Relaxed structures: ZrSnTe4

One point defect at a time was put into a sheet of ZrSnTe4: Sn vacancy; Te vacancy (next to 2 Sn and 1 Zr); Te vacancy (next to 1 Sn and 2 Zr). The perfect cell has 36 atoms. Its lattice was held, and the atoms relaxed.

A neutral Sn vacancy in a sheet of ZrSnTe4, 36-atom cell, relaxed in PBE:
35
Lattice="11.9704 7.2704 0 -11.9704 7.2704 0 0 0 16.695" pbc="T T F"
Te 1.841 1.469 6.166
Te -0.116 5.024 6.31
Te -4.134 4.621 6.409
Te 4.128 5.054 6.527
Te -6.211 8.62 6.501
Te -3.931 11.817 6.637
Te -0.925 1.035 6.721
Te 5.847 8.696 6.654
Te -1.804 8.856 6.676
Te -0.216 11.255 6.736
Te 2.216 8.681 6.801
Te 3.688 11.921 6.896
Zr 2.007 3.844 7.836
Zr -1.972 3.421 7.897
Sn 8.204 7.223 8.067
Sn -4.233 7.19 8.159
Sn -8.28 7.345 8.166
Sn 0.125 7.26 8.339
Zr 5.962 3.655 8.373
Zr -5.895 3.689 8.497
Sn 4.233 7.45 8.689
Zr 1.897 10.703 8.864
Zr -2.162 10.817 8.863
Te 1.195 13.331 9.825
Te 3.602 2.487 9.875
Te -1.85 5.646 9.883
Te -3.769 2.509 9.991
Te 2.209 5.866 10.016
Te -0.008 3.444 10.098
Te 6.442 6.034 10.104
Te -6.131 6.062 10.06
Te -4.301 9.586 10.248
Te -1.633 13.314 10.162
Te -0.154 9.444 10.449
Te 4.132 9.819 10.451

A neutral Te vacancy (next to 2 Sn and 1 Zr) in a sheet of ZrSnTe4, 36-atom cell, relaxed in PBE:
35
Lattice="11.9704 7.2704 0 -11.9704 7.2704 0 0 0 16.695" pbc="T T F"
Te -3.96 4.788 6.547
Te -2.008 8.617 6.522
Te 1.995 8.606 6.483
Te 5.998 8.617 6.522
Te -4.02 12.058 6.547
Te -1.967 1.341 6.577
Te 0.085 4.728 6.592
Te 3.905 4.728 6.592
Te -6.014 8.612 6.577
Te 0.034 12.045 6.567
Te 3.956 12.045 6.567
Zr -5.973 3.648 8.307
Sn -3.947 7.285 8.331
Sn -0.015 7.278 8.274
Sn 4.005 7.278 8.274
Sn 7.937 7.285 8.331
Zr -2.007 10.918 8.307
Zr -1.983 3.676 8.365
Zr 5.973 3.676 8.365
Sn -7.774 7.099 8.413
Zr 1.995 10.737 8.404
Sn -0.206 14.37 8.413
Zr 1.995 3.991 8.639
Te 0.06 2.372 10.018
Te -8.04 9.642 10.018
Te 1.995 13.211 9.976
Te -3.978 2.482 10.104
Te -1.947 5.973 10.126
Te 5.937 5.973 10.126
Te -4.003 9.752 10.104
Te -5.89 5.92 10.17
Te -0.049 9.79 10.153
Te 4.039 9.79 10.153
Te -2.091 13.19 10.17
Te 1.995 6.164 10.299

A neutral Te vacancy (next to 1 Sn and 2 Zr) in a sheet of ZrSnTe4, 36-atom cell, relaxed in PBE:
35
Lattice="11.9704 7.2704 0 -11.9704 7.2704 0 0 0 16.695" pbc="T T F"
Te 0 4.667 6.341
Te -2.079 1.301 6.405
Te 2.079 1.301 6.405
Te -4.386 4.974 6.404
Te 4.386 4.974 6.404
Te 0 11.704 6.605
Te -2.165 8.677 6.727
Te 2.165 8.677 6.727
Te -3.847 12.034 6.721
Te 3.847 12.034 6.721
Te -5.81 8.573 6.775
Te 5.81 8.573 6.775
Zr -2.359 3.796 7.774
Zr 2.359 3.796 7.774
Sn 0 14.283 7.799
Sn 0 7.139 8.01
Sn -7.936 7.298 8.373
Sn 7.936 7.298 8.373
Zr -6.129 3.735 8.472
Zr 6.129 3.735 8.472
Sn -3.971 7.303 8.708
Sn 3.971 7.303 8.708
Zr -1.933 10.828 8.695
Zr 1.933 10.828 8.695
Te -3.797 2.63 9.938
Te 3.797 2.63 9.938
Te -1.739 5.654 9.933
Te 1.739 5.654 9.933
Te -1.806 13.428 10.011
Te 1.806 13.428 10.011
Te -6.076 5.94 10.325
Te 6.076 5.94 10.325
Te 0 9.54 10.317
Te -4.04 9.787 10.386
Te 4.04 9.787 10.386
